Tetragonal Ba2TiNbO6 from first principles

Ba2TiNbO6 was derived from Sr2TiRuO6 (P4/mmm; itself made from SrRuO3 by substitution) by replacing Sr by Ba, then replacing Ru by Nb.

Structure relaxed by PBE in the program VASP. Relaxed separately: the machine-learned potential MACE-MPA-0.

Computing times, on virtual CPUs of a shared server
Method | k-points | One run
PBE (VASP) | 8×8×4 | 2.8 min on 2 CPUs
MACE-MPA-0 | n/a | under 1 s on 1 CPU
One run is the wall time to compute the 10-atom cell from scratch, at fixed geometry with those k-points, plus any analysis of its bands, orbitals and charges, which differs between methods.

The density of states is a broadened average over interpolated bands, and can be 20% or more from the value at the Fermi level itself.

The crystal is tetragonal (P4/mmm). Its primitive cell in POSCAR format:
Ba2TiNbO6
1.0
4.0854 0 0
0 4.0854 0
0 0 8.1664
O Ti Ba Nb
6 1 2 1
Direct
0.5 0 0
0 0.5 0
0 0 0.749
0.5 0 0.5
0 0.5 0.5
0 0 0.251
0 0 0
0.5 0.5 0.7601
0.5 0.5 0.2399
0 0 0.5

At 0 K, MACE-MPA-0 finds it unstable, with imaginary vibration at the zone centre (down to 99i cm⁻¹).

Formation energy (eV/atom): PBE gives −2.986, MACE-MPA-0 gives −3.078
Volume per atom (Å³): PBE gives 13.63, MACE-MPA-0 gives 13.79
Bulk modulus (GPa): MACE-MPA-0 gives 158
Density of states at E_F (states/eV per atom): PBE gives 0.21

It has no band gap in PBE, and the states at the Fermi level are mainly Ti d and Nb d.